Orthorhombic Nb2CrSi6 from first principles

This crystal was derived from Nb2VSi6 (C222; itself made from NbSi2 by substitution) by replacing V by Cr.

PBEsol: plane-wave DFT (VASP), gave the structure
PET-OMat-S: machine-learned potential, relaxed for itself
r2SCAN: meta-GGA DFT (our DFT code), relaxed for itself
revPBE: plane-wave DFT (our DFT code), relaxed for itself

Computing times, on virtual CPUs of a shared Intel Xeon (Granite Rapids) server
Method | k-points | One run
PBEsol (VASP) | 8×8×5 | not given
revPBE (our DFT code) | 8×8×5 | 24 s on 1 CPU
r2SCAN (our DFT code) | 8×8×5 | 40 s on 1 CPU
PET-OMat-S | n/a | under 1 s on 1 CPU
One run is the wall time to compute the 9-atom cell from scratch, at fixed geometry with those k-points, plus any analysis of its bands, orbitals and charges, which differs between methods.

The density of states is a broadened average over interpolated bands, and can be 20% or more from the value at the Fermi level itself. The properties listed below are for a state with no moment on Cr.

data_Nb2CrSi6
_symmetry_space_group_name_H-M 'C222'
_symmetry_Int_Tables_number 21
_cell_length_a 4.625
_cell_length_b 8.162
_cell_length_c 6.459
_cell_angle_alpha 90
_cell_angle_beta 90
_cell_angle_gamma 90
loop_
_atom_site_label
_atom_site_fract_x
_atom_site_fract_y
_atom_site_fract_z
Si1 0.2465 0.0773 0.1749
Si2 0 0.1603 0.5
Cr1 0 0.5 0.5
Nb1 0.25 0.75 0.165

At 0 K, PET-OMat-S finds no imaginary vibration in a supercell of 72 atoms.

Property | Method and value
Formation energy (eV/atom) | PBEsol gives −0.541, PET-OMat-S gives −0.420, r2SCAN gives −0.370, revPBE gives −0.413
Volume per atom (Å³) | PBEsol gives 13.55, PET-OMat-S gives 13.90, r2SCAN gives 13.66, revPBE gives 14.04
Bulk modulus (GPa) | PET-OMat-S gives 177
Density of states at E_F (states/eV per atom) | PBEsol gives 0.42, r2SCAN gives 0.37, revPBE gives 0.42

It has no band gap in PBEsol, and the states at the Fermi level are mainly Cr d and Nb d.